Relaxed structures: BP

In BP, one P atom in 27 was replaced by Si or Ge. All runs used one cell of 54 atoms, in which the atoms and the lattice relaxed.

Si substituting for P in BP (F-43m), 1 in 27, spin-polarized, relaxed in PBE (VASP):
{"group": "F-43m", "cell": {"a": 13.652}, "sites": [["B", "4d", 0.25, 0.25, 0.75], ["B", "16e", 0.0833, 0.0833, 0.4167], ["B", "16e", 0.0853, 0.0853, 0.0853], ["B", "24g", 0.0829, 0.25, 0.25], ["B", "48h", 0.0833, 0.0833, 0.7502], ["P", "16e", 0.1666, 0.1666, 0.6666], ["P", "16e", 0.1667, 0.1667, 0.3333], ["P", "24f", 0, 0, 0.3332], ["P", "48h", 0.0006, 0.1665, 0.1665], ["Si", "4a", 0, 0, 0]]}

Ge substituting for P in BP (F-43m), 1 in 27, spin-polarized, relaxed in PBE (VASP):
{"group": "F-43m", "cell": {"a": 13.667}, "sites": [["B", "4d", 0.25, 0.25, 0.75], ["B", "16e", 0.0833, 0.0833, 0.4167], ["B", "16e", 0.087, 0.087, 0.087], ["B", "24g", 0.0829, 0.25, 0.25], ["B", "48h", 0.0832, 0.0832, 0.7502], ["Ge", "4a", 0, 0, 0], ["P", "16e", 0.1666, 0.1666, 0.6666], ["P", "16e", 0.1667, 0.1667, 0.3333], ["P", "24f", 0, 0, 0.3333], ["P", "48h", 0.0006, 0.1668, 0.1668]]}
